Computed properties of YScAlN3 (C2/c)

YScAlN3 was modelled from Sc2AlN3 (Immm; itself made from ScN by substitution) by replacing 50% of the Sc by Y in an ordered pattern.

How was it computed?
Structure relaxed by PBE in a DFT program. Also run on that structure: the hybrid HSE06. Relaxed separately: the machine-learned potential PET-OMat-S.

Computing times, on virtual CPUs of a shared Intel Xeon (Granite Rapids) server
Method | k-points | One run
PBE | 6×6×5 | 58 s on 1 CPU
r2SCAN | 6×6×5 | 50 s on 1 CPU
HSE06 | 3×3×3 | 1.7 min on 1 CPU
PET-OMat-S | n/a | under 1 s on 1 CPU
One run is the wall time to compute the 12-atom cell from scratch, at fixed geometry with those k-points, plus any analysis of its bands, orbitals and charges, which differs between methods.

A machine-learned potential finds that this structure, once disturbed, distorts and gains at least 9 meV per atom. The HSE06 k-mesh misses a band edge, which was reached by a step of 0.57 eV along the PBE bands.

What does the calculation predict?
Band gap (eV): PBE gives 0.60, HSE06 gives 1.65
Formation energy (eV/atom): PBE gives −1.385, PET-OMat-S gives −1.473
Volume per atom (Å³): PBE gives 11.76, PET-OMat-S gives 11.76
Bulk modulus (GPa): PBE gives 180, PET-OMat-S gives 180
Harmonic-mean electron mass (m_e): PBE gives 0.321

In PBE the gap is indirect; the valence edge is mainly N p; the conduction edge is mainly Sc d and Y d.

What is known of its stability?
At 0 K, PBE finds it unstable, with imaginary vibration at the zone centre (down to 223i cm⁻¹).

Where are the atoms?
data_YScAlN3
_symmetry_space_group_name_H-M 'C2/c'
_symmetry_Int_Tables_number 15
_cell_length_a 5.633
_cell_length_b 9.55
_cell_length_c 5.616
_cell_angle_alpha 90
_cell_angle_beta 110.85
_cell_angle_gamma 90
loop_
_atom_site_label
_atom_site_fract_x
_atom_site_fract_y
_atom_site_fract_z
N1 0.233 0.0981 0.4966
N2 0.25 0.25 0
Al1 0 0.2414 0.25
Sc1 0 0.089 0.75
Y1 0 0.5801 0.25